Relaxed structures: NpFe2Ge2

In NpFe2Ge2, every Fe atom was replaced by Mn, Co or Ni. Each began in the structure of NpFe2Ge2, and the atoms and the lattice relaxed within its symmetry.

NpFe2Ge2 (I4/mmm), spin-polarized, relaxed in LDA:
{"group": "I4/mmm", "cell": {"a": 3.932, "c": 9.594}, "sites": [["Fe", "4d", 0, 0.5, 0.25], ["Ge", "4e", 0, 0, 0.3703], ["Np", "2a", 0, 0, 0]]}

NpMn2Ge2 (I4/mmm), spin-polarized, not the ground state, unstable to distortion according to a learned potential, relaxed in PBEsol:
{"group": "I4/mmm", "cell": {"a": 3.849, "c": 10.728}, "sites": [["Ge", "4e", 0, 0, 0.3817], ["Mn", "4d", 0, 0.5, 0.25], ["Np", "2a", 0, 0, 0]]}

NpMn2Ge2 (I4/mmm), spin-polarized, not the ground state, unstable to distortion according to a learned potential, relaxed in LDA:
{"group": "I4/mmm", "cell": {"a": 3.815, "c": 10.581}, "sites": [["Ge", "4e", 0, 0, 0.3811], ["Mn", "4d", 0, 0.5, 0.25], ["Np", "2a", 0, 0, 0]]}

NpMn2Ge2 (I4/mmm), spin-polarized, not the ground state, unstable to distortion according to a learned potential, relaxed in r2SCAN (doubtful):
{"group": "I4/mmm", "cell": {"a": 4.09, "c": 11.276}, "sites": [["Ge", "4e", 0, 0, 0.386], ["Mn", "4d", 0, 0.5, 0.25], ["Np", "2a", 0, 0, 0]]}

NpMn2Ge2 (I4/mmm), spin-polarized, not the ground state, unstable to distortion according to a learned potential, relaxed in HSE06 (doubtful):
{"group": "I4/mmm", "cell": {"a": 4.152, "c": 11.376}, "sites": [["Ge", "4e", 0, 0, 0.3875], ["Mn", "4d", 0, 0.5, 0.25], ["Np", "2a", 0, 0, 0]]}

NpMn2Ge2 (I4/mmm), spin-polarized, not the ground state, unstable to distortion according to a learned potential, relaxed in HSE12s (doubtful):
{"group": "I4/mmm", "cell": {"a": 4.197, "c": 11.468}, "sites": [["Ge", "4e", 0, 0, 0.3889], ["Mn", "4d", 0, 0.5, 0.25], ["Np", "2a", 0, 0, 0]]}

NpCo2Ge2 (I4/mmm), spin-polarized, relaxed in r2SCAN:
{"group": "I4/mmm", "cell": {"a": 3.947, "c": 10.135}, "sites": [["Co", "4d", 0, 0.5, 0.25], ["Ge", "4e", 0, 0, 0.3703], ["Np", "2a", 0, 0, 0]]}

NpCo2Ge2 (I4/mmm), spin-polarized, relaxed in HSE12s (doubtful):
{"group": "I4/mmm", "cell": {"a": 4.171, "c": 9.998}, "sites": [["Co", "4d", 0, 0.5, 0.25], ["Ge", "4e", 0, 0, 0.3765], ["Np", "2a", 0, 0, 0]]}

NpNi2Ge2 (I4/mmm), spin-polarized, not the ground state, relaxed in LDA:
{"group": "I4/mmm", "cell": {"a": 3.955, "c": 9.647}, "sites": [["Ge", "4e", 0, 0, 0.3731], ["Ni", "4d", 0, 0.5, 0.25], ["Np", "2a", 0, 0, 0]]}

NpNi2Ge2 (I4/mmm), spin-polarized, not the ground state, relaxed in HSE06:
{"group": "I4/mmm", "cell": {"a": 4.072, "c": 9.601}, "sites": [["Ge", "4e", 0, 0, 0.3696], ["Ni", "4d", 0, 0.5, 0.25], ["Np", "2a", 0, 0, 0]]}

NpNi2Ge2 (I4/mmm), spin-polarized, not the ground state, relaxed in HSE12s:
{"group": "I4/mmm", "cell": {"a": 4.073, "c": 9.527}, "sites": [["Ge", "4e", 0, 0, 0.3687], ["Ni", "4d", 0, 0.5, 0.25], ["Np", "2a", 0, 0, 0]]}
